Relaxed structures: AlAsSiSe

In AlAsSiSe, every As atom was replaced by P or Sb. Each began in the structure of AlAsSiSe, and the atoms and the lattice relaxed within its symmetry.

AlAsSiSe (P3m1), relaxed in rev-vdW-DF2 (Quantum ESPRESSO) (doubtful: two programs disagree under rev-vdW-DF2):
{"group": "P3m1", "cell": {"a": 3.739, "c": 7.992}, "sites": [["Al", "1a", 0, 0, 0.9838], ["As", "1b", "1/3", "2/3", 0.4256], ["Se", "1c", "2/3", "1/3", 0.8405], ["Si", "1a", 0, 0, 0.2895]]}

AlAsSiSe (P3m1), relaxed in PBEsol+D3(BJ) (GPAW):
{"group": "P3m1", "cell": {"a": 3.683, "c": 7.617}, "sites": [["Al", "1a", 0, 0, 0.9787], ["As", "1b", "1/3", "2/3", 0.4389], ["Se", "1c", "2/3", "1/3", 0.8262], ["Si", "1a", 0, 0, 0.2955]]}

AlAsSiSe (P3m1), relaxed in r2SCAN+D4 (VASP):
{"group": "P3m1", "cell": {"a": 3.715, "c": 8.06}, "sites": [["Al", "1a", 0, 0, 0.9861], ["As", "1b", "1/3", "2/3", 0.4199], ["Se", "1c", "2/3", "1/3", 0.8465], ["Si", "1a", 0, 0, 0.2868]]}

AlAsSiSe (P3m1), relaxed in SCAN+rVV10 (VASP):
{"group": "P3m1", "cell": {"a": 3.714, "c": 8.052}, "sites": [["Al", "1a", 0, 0, 0.9862], ["As", "1b", "1/3", "2/3", 0.4203], ["Se", "1c", "2/3", "1/3", 0.8457], ["Si", "1a", 0, 0, 0.2871]]}

AlPSiSe (P3m1), relaxed in rev-vdW-DF2 (Quantum ESPRESSO) (doubtful: two programs disagree under rev-vdW-DF2):
{"group": "P3m1", "cell": {"a": 3.648, "c": 7.908}, "sites": [["Al", "1a", 0, 0, 0.9859], ["P", "1b", "1/3", "2/3", 0.422], ["Se", "1c", "2/3", "1/3", 0.8355], ["Si", "1a", 0, 0, 0.2959]]}

AlPSiSe (P3m1), relaxed in PBEsol+D3(BJ) (GPAW):
{"group": "P3m1", "cell": {"a": 3.59, "c": 7.567}, "sites": [["Al", "1a", 0, 0, 0.9817], ["P", "1b", "1/3", "2/3", 0.4333], ["Se", "1c", "2/3", "1/3", 0.8221], ["Si", "1a", 0, 0, 0.3022]]}

AlPSiSe (P3m1), relaxed in r2SCAN+D4 (VASP):
{"group": "P3m1", "cell": {"a": 3.625, "c": 7.984}, "sites": [["Al", "1a", 0, 0, 0.9888], ["P", "1b", "1/3", "2/3", 0.4146], ["Se", "1c", "2/3", "1/3", 0.8423], ["Si", "1a", 0, 0, 0.2936]]}

AlPSiSe (P3m1), relaxed in SCAN+rVV10 (VASP):
{"group": "P3m1", "cell": {"a": 3.625, "c": 7.954}, "sites": [["Al", "1a", 0, 0, 0.9883], ["P", "1b", "1/3", "2/3", 0.4158], ["Se", "1c", "2/3", "1/3", 0.8409], ["Si", "1a", 0, 0, 0.2943]]}

AlSbSiSe (P3m1), relaxed in rev-vdW-DF2 (Quantum ESPRESSO) (doubtful: two programs disagree under rev-vdW-DF2):
{"group": "P3m1", "cell": {"a": 3.924, "c": 8.185}, "sites": [["Al", "1a", 0, 0, 0.9802], ["Sb", "1b", "1/3", "2/3", 0.4304], ["Se", "1c", "2/3", "1/3", 0.8515], ["Si", "1a", 0, 0, 0.2772]]}

AlSbSiSe (P3m1), relaxed in PBEsol+D3(BJ) (GPAW):
{"group": "P3m1", "cell": {"a": 3.859, "c": 7.748}, "sites": [["Al", "1a", 0, 0, 0.9742], ["Sb", "1b", "1/3", "2/3", 0.4449], ["Se", "1c", "2/3", "1/3", 0.8364], ["Si", "1a", 0, 0, 0.2838]]}

AlSbSiSe (P3m1), relaxed in r2SCAN+D4 (VASP):
{"group": "P3m1", "cell": {"a": 3.897, "c": 8.286}, "sites": [["Al", "1a", 0, 0, 0.983], ["Sb", "1b", "1/3", "2/3", 0.4243], ["Se", "1c", "2/3", "1/3", 0.8582], ["Si", "1a", 0, 0, 0.2738]]}

AlSbSiSe (P3m1), relaxed in SCAN+rVV10 (VASP):
{"group": "P3m1", "cell": {"a": 3.896, "c": 8.242}, "sites": [["Al", "1a", 0, 0, 0.9821], ["Sb", "1b", "1/3", "2/3", 0.4261], ["Se", "1c", "2/3", "1/3", 0.8563], ["Si", "1a", 0, 0, 0.2748]]}

AlPSiSe (P3m1), held on the lattice of AlAsSiSe, relaxed in r2SCAN+D3(BJ) (VASP) (doubtful: two programs disagree under rev-vdW-DF2):
{"group": "P3m1", "cell": {"a": 3.711, "c": 7.998}, "sites": [["Al", "1a", 0, 0, 0.9886], ["P", "1b", "1/3", "2/3", 0.4102], ["Se", "1c", "2/3", "1/3", 0.8478], ["Si", "1a", 0, 0, 0.2927]]}

AlPSiSe (P3m1), held on the lattice of AlAsSiSe, relaxed in rev-vdW-DF2 (Quantum ESPRESSO) (doubtful: two programs disagree under rev-vdW-DF2):
{"group": "P3m1", "cell": {"a": 3.739, "c": 7.995}, "sites": [["Al", "1a", 0, 0, 0.9868], ["P", "1b", "1/3", "2/3", 0.4154], ["Se", "1c", "2/3", "1/3", 0.8434], ["Si", "1a", 0, 0, 0.2937]]}

AlPSiSe (P3m1), held on the lattice of AlAsSiSe, relaxed in PBEsol+D3(BJ) (GPAW):
{"group": "P3m1", "cell": {"a": 3.683, "c": 7.617}, "sites": [["Al", "1a", 0, 0, 0.982], ["P", "1b", "1/3", "2/3", 0.4273], ["Se", "1c", "2/3", "1/3", 0.8292], ["Si", "1a", 0, 0, 0.3008]]}

AlPSiSe (P3m1), held on the lattice of AlAsSiSe, relaxed in r2SCAN+D4 (VASP):
{"group": "P3m1", "cell": {"a": 3.715, "c": 8.06}, "sites": [["Al", "1a", 0, 0, 0.9896], ["P", "1b", "1/3", "2/3", 0.4082], ["Se", "1c", "2/3", "1/3", 0.8499], ["Si", "1a", 0, 0, 0.2915]]}

AlPSiSe (P3m1), held on the lattice of AlAsSiSe, relaxed in SCAN+rVV10 (VASP):
{"group": "P3m1", "cell": {"a": 3.714, "c": 8.052}, "sites": [["Al", "1a", 0, 0, 0.9898], ["P", "1b", "1/3", "2/3", 0.4081], ["Se", "1c", "2/3", "1/3", 0.8495], ["Si", "1a", 0, 0, 0.2918]]}
